Relaxed structures: Sr3LaPt8

One point defect at a time was put into Sr3LaPt8: Sr vacancy (next to 3 La, 12 Pt and 1 Sr); C interstitial. The perfect cell has 36 atoms. Its lattice was held, and the atoms relaxed.

Sr3LaPt8 (Cm), relaxed in r2SCAN:
{"group": "Cm", "cell": {"a": 9.589, "b": 5.536, "c": 9.557, "beta": 109.54}, "sites": [["La", "2a", 0.1227, 0.5, 0.8676], ["Pt", "2a", 0.0606, 0, 0.6846], ["Pt", "2a", 0.0606, 0.5, 0.1796], ["Pt", "2a", 0.3107, 0.5, 0.432], ["Pt", "2a", 0.3107, 0, 0.9327], ["Pt", "4b", 0.3096, 0.251, 0.1798], ["Pt", "4b", 0.312, 0.2514, 0.6846], ["Sr", "2a", 0.124, 0, 0.3718], ["Sr", "2a", 0.4963, 0, 0.489], ["Sr", "2a", 0.5, 0.5, 0.0002]]}

Sr3LaPt8 (Cm), relaxed in PBEsol:
{"group": "Cm", "cell": {"a": 9.505, "b": 5.488, "c": 9.475, "beta": 109.53}, "sites": [["La", "2a", 0.1228, 0.5, 0.8679], ["Pt", "2a", 0.0606, 0.5, 0.1797], ["Pt", "2a", 0.0606, 0, 0.6846], ["Pt", "2a", 0.3107, 0.5, 0.4319], ["Pt", "2a", 0.3108, 0, 0.9326], ["Pt", "4b", 0.3096, 0.251, 0.1799], ["Pt", "4b", 0.312, 0.2513, 0.6846], ["Sr", "2a", 0.1239, 0, 0.3715], ["Sr", "2a", 0.4965, 0, 0.4897], ["Sr", "2a", 0.4998, 0.5, 0.9996]]}

A neutral Sr vacancy (next to 3 La, 12 Pt and 1 Sr) in Sr3LaPt8 (Cm), 36-atom cell, relaxed in r2SCAN:
35
Lattice="-2.7681 -1.5982 -9.0067 0 9.5891 0 8.3044 -4.7946 0" pbc="T T T"
Sr 2.765 -1.596 -8.923
Sr 0.001 3.193 -8.923
Pt 5.539 -0.082 -8.401
Pt 0.069 0.04 -8.39
Pt 2.698 4.838 -8.401
La 5.54 -3.656 -7.99
La 3.163 1.826 -8.003
La -0.397 6.626 -7.99
Pt 2.745 -3.183 -6.162
Pt 4.153 -0.826 -6.166
Pt -1.384 3.968 -6.162
Pt 1.361 4.01 -6.166
Pt -1.362 -0.786 -6.085
Pt 1.399 -0.779 -6.143
Pt 0.025 1.601 -6.143
Pt 5.535 1.594 -6.122
Pt 4.148 3.996 -6.122
Sr 5.571 -3.196 -4.467
Sr 2.712 1.566 -4.475
Sr 0.018 6.423 -4.467
Pt 2.771 -1.599 -3.891
Pt 0.001 3.2 -3.891
Pt 5.53 3.193 -3.872
Sr 5.536 -0.002 -3.337
Sr 2.766 4.795 -3.337
Sr -0.001 -0.001 -2.942
Pt 4.13 -2.382 -1.633
Pt 6.882 -2.361 -1.626
Pt 2.814 0.018 -1.63
Pt 6.913 2.345 -1.633
Pt 1.423 2.428 -1.63
Pt 4.168 2.406 -1.644
Pt 0.003 4.768 -1.633
Pt 5.487 4.814 -1.633
Pt 1.396 7.14 -1.626

A neutral Sr vacancy (next to 3 La, 12 Pt and 1 Sr) in Sr3LaPt8 (Cm), 36-atom cell, relaxed in PBEsol:
35
Lattice="-2.7439 -1.5842 -8.9299 0 9.5052 0 8.2317 -4.7526 0" pbc="T T T"
Sr 2.742 -1.583 -8.857
Sr 0 3.166 -8.857
Pt 5.49 -0.07 -8.33
Pt 0.059 0.034 -8.32
Pt 2.684 4.789 -8.33
La 5.491 -3.572 -7.9
La 3.089 1.783 -7.91
La -0.348 6.542 -7.9
Pt 2.718 -3.155 -6.113
Pt 1.388 -0.771 -6.093
Pt 4.117 -0.82 -6.115
Pt 0.026 1.587 -6.093
Pt 5.486 1.581 -6.078
Pt -1.373 3.932 -6.113
Pt 1.348 3.976 -6.115
Pt 4.113 3.961 -6.078
Pt -1.354 -0.782 -6.046
Sr 5.519 -3.171 -4.423
Sr 2.698 1.558 -4.429
Sr 0.013 6.365 -4.423
Pt 2.746 -1.585 -3.859
Pt 0.001 3.171 -3.859
Pt 5.483 3.166 -3.843
Sr 5.488 -0.003 -3.311
Sr 2.742 4.754 -3.311
Sr 0 0 -2.951
Pt 4.097 -2.363 -1.619
Pt 6.829 -2.347 -1.61
Pt 2.781 0.014 -1.613
Pt 6.853 2.335 -1.616
Pt 1.403 2.401 -1.613
Pt 4.13 2.384 -1.626
Pt 0.002 4.73 -1.619
Pt 5.449 4.768 -1.616
Pt 1.382 7.088 -1.61

A neutral C interstitial in Sr3LaPt8 (Cm), 36-atom cell, relaxed in r2SCAN:
37
Lattice="-2.7681 -1.5982 -9.0067 0 9.5891 0 8.3044 -4.7946 0" pbc="T T T"
Sr 2.821 -1.647 -8.961
Sr -0.057 3.159 -8.964
Pt 5.519 0.016 -8.479
Pt 0.022 -0.044 -8.375
Pt 2.748 4.746 -8.388
La 5.534 -3.544 -7.922
La 2.719 1.603 -7.791
La 0.043 6.396 -7.791
C 5.539 -1.269 -7.002
Pt 2.716 -3.221 -6.123
Pt 1.311 -0.854 -6.12
Pt -1.4 -0.835 -6.14
Pt 0.053 1.571 -6.123
Pt 5.536 1.616 -6.131
Pt 1.464 3.94 -6.12
Pt 4.166 3.965 -6.138
Pt 3.948 -0.747 -6.038
Pt -1.177 4.04 -6.035
Sr 5.531 -3.183 -4.47
Sr -0.001 6.416 -4.353
Sr 2.782 1.621 -4.337
Pt 5.528 3.196 -3.867
Pt 2.736 -1.609 -3.828
Pt 0.051 3.165 -3.837
Sr -0.014 -0.002 -3.331
Sr 5.538 0 -3.297
Sr 2.784 4.797 -3.309
Pt 4.154 -2.415 -1.601
Pt 6.913 -2.435 -1.642
Pt 2.794 -0.037 -1.578
Pt 1.391 2.357 -1.598
Pt 4.162 2.385 -1.572
Pt 6.888 2.388 -1.628
Pt -0.002 4.765 -1.643
Pt 5.513 4.774 -1.615
Pt 1.405 7.175 -1.609
Sr -0.004 9.475 -0.021

A neutral C interstitial in Sr3LaPt8 (Cm), 36-atom cell, relaxed in PBEsol:
37
Lattice="-2.7439 -1.5842 -8.9299 0 9.5052 0 8.2317 -4.7526 0" pbc="T T T"
Sr 2.8 -1.634 -8.875
Sr -0.059 3.13 -8.88
Pt 5.474 0.021 -8.396
Pt 0.024 -0.044 -8.303
Pt 2.722 4.705 -8.315
La 5.485 -3.536 -7.867
La 2.698 1.59 -7.728
La 0.041 6.341 -7.727
C 5.489 -1.298 -6.958
Pt 2.696 -3.188 -6.073
Pt -1.383 -0.827 -6.085
Pt 1.309 -0.837 -6.067
Pt 0.048 1.562 -6.073
Pt 5.487 1.605 -6.077
Pt 1.44 3.916 -6.068
Pt 4.125 3.932 -6.083
Pt 3.929 -0.731 -5.983
Pt -1.184 4.016 -5.982
Sr 5.483 -3.155 -4.439
Sr 2.755 1.609 -4.306
Sr 0 6.363 -4.32
Pt 2.713 -1.594 -3.797
Pt 0.047 3.142 -3.807
Pt 5.48 3.168 -3.832
Sr -0.014 -0.001 -3.301
Sr 5.49 0.001 -3.262
Sr 2.759 4.756 -3.279
Pt 4.116 -2.394 -1.588
Pt 6.853 -2.415 -1.628
Pt 2.77 -0.036 -1.566
Pt 1.38 2.336 -1.59
Pt 4.125 2.364 -1.56
Pt 6.83 2.364 -1.61
Pt -0.001 4.723 -1.624
Pt 5.465 4.732 -1.6
Pt 1.392 7.11 -1.595
Sr -0.003 9.389 -0.018
